Tetragonal CaPt2Sb2 from first principles

This crystal was derived from SrPt2Sb2 (P4/nmm) by replacing Sr by Ca.

VASP relaxed the cell in r2SCAN, with PBE PAW potentials (Ca_sv, Sb, Pt), a 450 eV cutoff, Gaussian smearing of 0.1 eV. A copy was also relaxed with PBEsol (VASP) and the machine-learned potential PET-MAD-S 1.6.

Computing times, on virtual CPUs of a shared Intel Xeon server
Method | k-points | One run
r2SCAN (VASP) | 7×7×3 | not given
r2SCAN (GPAW) | 7×7×3 | 11 min on 6 CPUs
PBEsol (VASP) | 7×7×3 | not given
MS-PBEl (VASP) | 7×7×3 | not given
PET-MAD-S 1.6 | n/a | under 1 s on 1 CPU
One run is the wall time to compute the 10-atom cell from scratch, at fixed geometry with those k-points, plus any analysis of its bands, orbitals and charges, which differs between methods.

A machine-learned potential finds that this structure, once disturbed, distorts and gains at least 26 meV per atom. The density of states is a broadened average over interpolated bands, and can be 20% or more from the value at the Fermi level itself. The k-mesh alone can make changes of about 3% in the density of states, so its trend here is hardly resolved.

The crystal is tetragonal, P4/nmm (No. 129, origin choice 1), with a = 4.631 Å, c = 10.597 Å. Its sites are Ca 2c (1/2, 0, 0.2308); Sb 2b (0, 0, 1/2), 2c (0, 1/2, 0.1281); Pt 2a (0, 0, 0), 2c (0, 1/2, 0.3720).

At 0 K, PET-MAD-S 1.6 finds it unstable, with imaginary vibration at the zone centre (down to 59i cm⁻¹).

Method | Formation energy (eV/atom) | Volume per atom (Å³) | Density of states within 0.4 eV of E_F (states/eV per atom)
r2SCAN | −0.775 | 22.73 | 0.44
PBEsol | −0.699 | 22.35 | 0.46
PET-MAD-S 1.6 | −0.771 | 22.67 | n/a

It has no band gap in r2SCAN, and the states at the Fermi level are mainly Pt d and Sb p.